Relaxed structures: Hf2SSe2Te

In Hf2SSe2Te, one Te atom in 4 was replaced by As or Sb. All runs used one cell of 24 atoms, in which the atoms and the lattice relaxed.

Hf2SSe2Te (P3m1), relaxed in optB88-vdW (CP2K):
{"group": "P3m1", "cell": {"a": 3.779, "c": 12.584}, "sites": [["Hf", "1c", "2/3", "1/3", 0.5157], ["Hf", "1c", "2/3", "1/3", 0.9809], ["S", "1a", 0, 0, 0.6229], ["Se", "1b", "1/3", "2/3", 0.3891], ["Se", "1b", "1/3", "2/3", 0.8601], ["Te", "1a", 0, 0, 0.1313]]}

As substituting for Te in Hf2SSe2Te (P3m1), 1 in 4, relaxed in r2SCAN+D3(BJ) (VASP):
{"group": "P3m1", "cell": {"a": 7.457, "c": 12.572}, "sites": [["As", "1a", 0, 0, 0.8843], ["Hf", "1c", "2/3", "1/3", 0.0176], ["Hf", "1c", "2/3", "1/3", 0.4882], ["Hf", "3d", 0.1618, 0.3235, 0.0141], ["Hf", "3d", 0.1666, 0.3333, 0.4866], ["S", "1a", 0, 0, 0.3783], ["S", "3d", 0.5004, 0.0007, 0.3791], ["Se", "1b", "1/3", "2/3", 0.1326], ["Se", "1b", "1/3", "2/3", 0.6123], ["Se", "3d", 0.3318, 0.1659, 0.6132], ["Se", "3d", 0.3368, 0.1684, 0.1381], ["Te", "3d", 0.5004, 0.0007, 0.8645]]}

As substituting for Te in Hf2SSe2Te (P3m1), 1 in 4, relaxed in PBE+D3(BJ) (VASP):
{"group": "P3m1", "cell": {"a": 7.387, "c": 12.293}, "sites": [["As", "1a", 0, 0, 0.876], ["Hf", "1c", "2/3", "1/3", 0.0165], ["Hf", "1c", "2/3", "1/3", 0.4897], ["Hf", "3d", 0.1622, 0.3244, 0.0128], ["Hf", "3d", 0.1666, 0.3333, 0.4872], ["S", "1a", 0, 0, 0.3744], ["S", "3d", 0.5006, 0.0013, 0.3756], ["Se", "1b", "1/3", "2/3", 0.1371], ["Se", "1b", "1/3", "2/3", 0.6186], ["Se", "3d", 0.3309, 0.1654, 0.62], ["Se", "3d", 0.3363, 0.1682, 0.1423], ["Te", "3d", 0.5002, 0.0005, 0.858]]}

As substituting for Te in Hf2SSe2Te (P3m1), 1 in 4, relaxed in optB88-vdW (CP2K):
{"group": "P3m1", "cell": {"a": 7.498, "c": 12.589}, "sites": [["As", "1a", 0, 0, 0.8845], ["Hf", "1c", "2/3", "1/3", 0.0195], ["Hf", "1c", "2/3", "1/3", 0.4856], ["Hf", "3d", 0.1616, 0.3232, 0.0161], ["Hf", "3d", 0.1666, 0.3333, 0.4842], ["S", "1a", 0, 0, 0.3759], ["S", "3d", 0.5003, 0.0007, 0.3767], ["Se", "1b", "1/3", "2/3", 0.136], ["Se", "1b", "1/3", "2/3", 0.6113], ["Se", "3d", 0.3317, 0.1659, 0.6122], ["Se", "3d", 0.337, 0.1685, 0.1414], ["Te", "3d", 0.5003, 0.0005, 0.8651]]}

Sb substituting for Te in Hf2SSe2Te (P3m1), 1 in 4, relaxed in r2SCAN+D3(BJ) (VASP):
{"group": "P3m1", "cell": {"a": 7.47, "c": 12.651}, "sites": [["Hf", "1c", "2/3", "1/3", 0.0183], ["Hf", "1c", "2/3", "1/3", 0.4864], ["Hf", "3d", 0.1655, 0.331, 0.0189], ["Hf", "3d", 0.1666, 0.3333, 0.4862], ["S", "1a", 0, 0, 0.3791], ["S", "3d", 0.0001, 0.5, 0.379], ["Sb", "1a", 0, 0, 0.8611], ["Se", "1b", "1/3", "2/3", 0.1369], ["Se", "1b", "1/3", "2/3", 0.6113], ["Se", "3d", 0.333, 0.1665, 0.6112], ["Se", "3d", 0.3348, 0.1674, 0.1384], ["Te", "3d", 0.5003, 0.0006, 0.8684]]}

Sb substituting for Te in Hf2SSe2Te (P3m1), 1 in 4, relaxed in PBE+D3(BJ) (VASP):
{"group": "P3m1", "cell": {"a": 7.369, "c": 12.409}, "sites": [["Hf", "1c", "2/3", "1/3", 0.0177], ["Hf", "1c", "2/3", "1/3", 0.4876], ["Hf", "3d", 0.1661, 0.3322, 0.0182], ["Hf", "3d", 0.1667, 0.3333, 0.4868], ["S", "1a", 0, 0, 0.3749], ["S", "3d", 0.5002, 0.0003, 0.3749], ["Sb", "1a", 0, 0, 0.8522], ["Se", "1b", "1/3", "2/3", 0.1424], ["Se", "1b", "1/3", "2/3", 0.6178], ["Se", "3d", 0.3323, 0.1662, 0.6181], ["Se", "3d", 0.3342, 0.1671, 0.1433], ["Te", "3d", 0.5002, 0.0004, 0.8611]]}

Sb substituting for Te in Hf2SSe2Te (P3m1), 1 in 4, relaxed in optB88-vdW (CP2K):
{"group": "P3m1", "cell": {"a": 7.513, "c": 12.669}, "sites": [["Hf", "1c", "2/3", "1/3", 0.0206], ["Hf", "1c", "2/3", "1/3", 0.4839], ["Hf", "3d", 0.1656, 0.3311, 0.021], ["Hf", "3d", 0.1666, 0.3333, 0.4839], ["S", "1a", 0, 0, 0.3766], ["S", "3d", 0.0002, 0.5001, 0.3765], ["Sb", "1a", 0, 0, 0.861], ["Se", "1b", "1/3", "2/3", 0.1404], ["Se", "1b", "1/3", "2/3", 0.6104], ["Se", "3d", 0.3331, 0.1665, 0.6103], ["Se", "3d", 0.3348, 0.1674, 0.1418], ["Te", "3d", 0.5003, 0.0006, 0.8689]]}
